Computed properties of BaSr2TeS2 (Cc)

BaSr2TeS2 was built from BaSr2S3 (Immm) by rearranging the Sr and Ba atoms into a pattern of space group C2/c, then replacing 33.3% of the S by Te in an ordered pattern.

Method
We optimised the atoms and lattice with plane-wave HSE06, keeping the symmetry. For comparison we relaxed it with r2SCAN and the machine-learned potential MACE-MPA-0.

Computing times, on virtual CPUs of a shared AMD EPYC server
Method | k-points | One run
HSE06 | 2×2×2 | 73 s on 1 CPU
r2SCAN | 4×4×4 | 2.4 min on 1 CPU
HSE12s | 2×2×2 | 1.9 min on 1 CPU
MACE-MPA-0 | n/a | under 1 s on 1 CPU
One run is the wall time to compute the 12-atom cell from scratch, at fixed geometry with those k-points, plus any analysis of its bands, orbitals and charges, which differs between methods. Semilocal runs correct the energies, forces and stresses of HSE06 and HSE12s for a coarse k-mesh, and a single run's time leaves them out.

Spin-orbit coupling is left out of the properties listed below, though the crystal holds Te. The formation energy's elemental references include the S8 molecule. The HSE06 k-mesh is coarse, which can put its gap about 0.05 eV off.

Structure
The crystal is monoclinic (Cc). Its primitive cell in POSCAR format:
BaSr2TeS2
1.0
-2.2538 -3.2006 6.8126
2.2766 3.2006 6.805
-4.4992 6.3791 0.0075
Te S Sr Ba
2 4 4 2
Direct
0.7375 0.2643 0.2501
0.9024 0.4292 0.7501
0.2516 0.7365 0.7451
0.4301 0.9151 0.2451
0.082 0.5815 0.2548
0.5851 0.0847 0.7548
0.834 0.8344 0.4955
0.3323 0.3326 0.9955
0.6589 0.6962 0.0067
0.4704 0.5078 0.5067
0.1981 0.1492 0.4978
0.0175 0.9685 0.9978

Stability
At 0 K, PBEsol in a DFT program finds no imaginary vibration at the zone centre. Its HSE06 energy of mixing from BaSr2S3 and BaSr2Te3 in the C2/c structure is +48 meV/atom.

Properties
Property | Method and value
Band gap (eV) | HSE06 gives 2.75, r2SCAN gives 2.33
Formation energy (eV/atom) | HSE06 gives −2.153, r2SCAN gives −2.276, MACE-MPA-0 gives −1.959
Volume per atom (Å³) | HSE06 gives 32.74, r2SCAN gives 32.91, MACE-MPA-0 gives 33.36
Bulk modulus (GPa) | HSE06 gives 41, r2SCAN gives 41, MACE-MPA-0 gives 38

In HSE06 the gap is indirect.